Crystal record: Pb2MnWO6 (Fm-3m)

The starting structure is Materials Project mp-1078353.

How was it computed?
We optimised the atoms and lattice with plane-wave r2SCAN in VASP, keeping the symmetry. We then ran the hybrid HSE06 (VASP) on the result. For comparison we relaxed it with PBEsol (VASP).

Computing times, on virtual CPUs of a shared AMD EPYC server
Method | k-points | One run
r2SCAN (VASP) | 7×7×7 | not given
r2SCAN (GPAW) | 7×7×7 | 6.2 min on 8 CPUs
PBEsol (VASP) | 7×7×7 | not given
LAK (VASP) | 7×7×7 | not given
TASK (VASP) | 7×7×7 | not given
HSE06 (VASP) | 6×6×6 | not given
HSE12s (VASP) | 4×4×4 | not given
PBEsol+DMFT (w2dynamics) | 12×12×12 | not given
One run is the wall time to compute the 10-atom cell from scratch, at fixed geometry with those k-points, plus any analysis of its bands, orbitals and charges, which differs between methods. HSE06 (VASP) takes its exact exchange from every second k-point along each axis. DMFT's k-points and times are for primitive cells, which can have fewer atoms, and one run covers its bands and all the iterations of its loop.

A machine-learned potential finds that this structure, once disturbed, distorts and gains at least 29 meV per atom. Spin-orbit coupling is left out of the properties listed below, though the crystal holds Pb and W. The formation energy's elemental references include antiferromagnetic fcc Mn. Bulk Pb2MnWO6 was computed with parallel spins. At its relaxed geometry under PBEsol, one antiparallel start ends within 15 meV per magnetic atom, so the true order is left open.

Where are the atoms?
data_Pb2MnWO6
_symmetry_space_group_name_H-M 'Fm-3m'
_symmetry_Int_Tables_number 225
_cell_length_a 8.094
_cell_length_b 8.094
_cell_length_c 8.094
_cell_angle_alpha 90
_cell_angle_beta 90
_cell_angle_gamma 90
loop_
_atom_site_label
_atom_site_fract_x
_atom_site_fract_y
_atom_site_fract_z
O1 0 0 0.2621
Mn1 0 0 0
W1 0 0 0.5
Pb1 0.25 0.25 0.25

What does the calculation predict?
Property | r2SCAN | HSE06 | PBEsol
Band gap (eV) | 0.27 | 1.70 | 0.00
Formation energy (eV/atom) | −1.877 | n/a | −1.653
Spin moment per atom (μB) | 0.50 | 0.50 | 0.43
Volume per atom (Å³) | 13.26 | n/a | 12.74

The r2SCAN gap is so narrow that the bands may be crossed or inverted. In GPAW, r2SCAN gives a band gap of 0.13 eV. The hybrid HSE12s in the program VASP disagrees on the band gap, giving 2.23 eV. Dynamical mean-field theory (PBEsol+DMFT in w2dynamics; U = 6.8 eV and J = 0.76 eV on Mn d; a static U of 8 eV on O p) describes the paramagnet at 600 K. Such results depend on U and J, and a gap is typically 0.6 eV off. The paramagnet is an insulator, whose states are 60% Mn d just below the gap and 2% just above. It has a gap of about 2.1 eV and unscreened d moments of up to 4.8 μB.

What is known of its stability?
At 0 K, the machine-learned potential CHGNet 0.3.0 finds it unstable, with imaginary vibration at the zone centre (down to 177i cm⁻¹).